Relaxed structures: Sc4InSe6

In Sc4InSe6, one In atom in 4 was replaced by Zn or Pb. All runs used one cell of 44 atoms, in which the atoms and the lattice relaxed.

Sc4InSe6 (P21/m), relaxed in r2SCAN:
{"group": "P2_1/m", "cell": {"a": 3.901, "b": 20.405, "c": 6.775, "beta": 106.73}, "sites": [["In", "2e", 0.174, 0.25, 0.3474], ["Sc", "4f", 0.089, 0.6302, 0.1781], ["Sc", "4f", 0.3651, 0.5409, 0.7302], ["Se", "2a", 0, 0, 0], ["Se", "2e", 0.155, 0.75, 0.3102], ["Se", "4f", 0.2731, 0.0819, 0.5462], ["Se", "4f", 0.4566, 0.6545, 0.9134]]}

Sc4InSe6 (P21/m), relaxed in PBEsol:
{"group": "P2_1/m", "cell": {"a": 3.833, "b": 19.981, "c": 6.656, "beta": 106.73}, "sites": [["In", "2e", 0.1768, 0.25, 0.3538], ["Sc", "4f", 0.0868, 0.6279, 0.1734], ["Sc", "4f", 0.3631, 0.5401, 0.7263], ["Se", "2a", 0, 0, 0], ["Se", "2e", 0.1537, 0.75, 0.3069], ["Se", "4f", 0.2719, 0.0849, 0.5439], ["Se", "4f", 0.4526, 0.6571, 0.9049]]}

Pb substituting for In in Sc4InSe6 (P21/m), 1 in 4, relaxed in r2SCAN:
{"group": "Cm", "cell": {"a": 7.801, "b": 40.771, "c": 6.748, "beta": 106.77}, "sites": [["In", "2a", 0.2105, 0.5, 0.3426], ["In", "4b", 0.0385, 0.25, 0.654], ["Pb", "2a", 0.2113, 0, 0.3434], ["Sc", "4b", 0.0801, 0.4393, 0.8221], ["Sc", "4b", 0.0802, 0.0611, 0.8199], ["Sc", "4b", 0.1696, 0.1901, 0.1782], ["Sc", "4b", 0.1697, 0.3101, 0.1785], ["Sc", "4b", 0.3076, 0.355, 0.7305], ["Sc", "4b", 0.3079, 0.145, 0.731], ["Sc", "4b", 0.443, 0.3953, 0.2722], ["Sc", "4b", 0.443, 0.1049, 0.2721], ["Se", "2a", 0.0432, 0.5, 0.682], ["Se", "2a", 0.0474, 0, 0.6807], ["Se", "4b", 0.1251, 0.1249, 0.001], ["Se", "4b", 0.1254, 0.3754, 0.0009], ["Se", "4b", 0.2027, 0.2501, 0.3107], ["Se", "4b", 0.261, 0.4166, 0.5458], ["Se", "4b", 0.2618, 0.0835, 0.5458], ["Se", "4b", 0.3532, 0.298, 0.9132], ["Se", "4b", 0.3535, 0.2021, 0.9132], ["Se", "4b", 0.3954, 0.0474, 0.0887], ["Se", "4b", 0.3984, 0.4528, 0.0869], ["Se", "4b", 0.4888, 0.166, 0.4557], ["Se", "4b", 0.489, 0.3341, 0.4553]]}

Pb substituting for In in Sc4InSe6 (P21/m), 1 in 4, relaxed in PBEsol:
{"group": "Cm", "cell": {"a": 7.677, "b": 39.992, "c": 6.64, "beta": 106.79}, "sites": [["In", "2a", 0.2125, 0.5, 0.3501], ["In", "4b", 0.0366, 0.25, 0.6469], ["Pb", "2a", 0.2119, 0, 0.3466], ["Sc", "4b", 0.0809, 0.4383, 0.8248], ["Sc", "4b", 0.0816, 0.0619, 0.8253], ["Sc", "4b", 0.1683, 0.189, 0.1735], ["Sc", "4b", 0.1685, 0.3111, 0.1738], ["Sc", "4b", 0.3068, 0.3551, 0.727], ["Sc", "4b", 0.307, 0.145, 0.7276], ["Sc", "4b", 0.4438, 0.3944, 0.2755], ["Sc", "4b", 0.4439, 0.1056, 0.2754], ["Se", "2a", 0.0463, 0.5, 0.6901], ["Se", "2a", 0.0488, 0, 0.6901], ["Se", "4b", 0.1252, 0.1252, 0.0009], ["Se", "4b", 0.1253, 0.375, 0.0008], ["Se", "4b", 0.2017, 0.2501, 0.3074], ["Se", "4b", 0.2608, 0.0827, 0.5437], ["Se", "4b", 0.2609, 0.4176, 0.5431], ["Se", "4b", 0.351, 0.2965, 0.905], ["Se", "4b", 0.3514, 0.2036, 0.9052], ["Se", "4b", 0.3984, 0.4533, 0.0942], ["Se", "4b", 0.3993, 0.0468, 0.0958], ["Se", "4b", 0.4895, 0.1678, 0.458], ["Se", "4b", 0.4895, 0.3323, 0.4578]]}
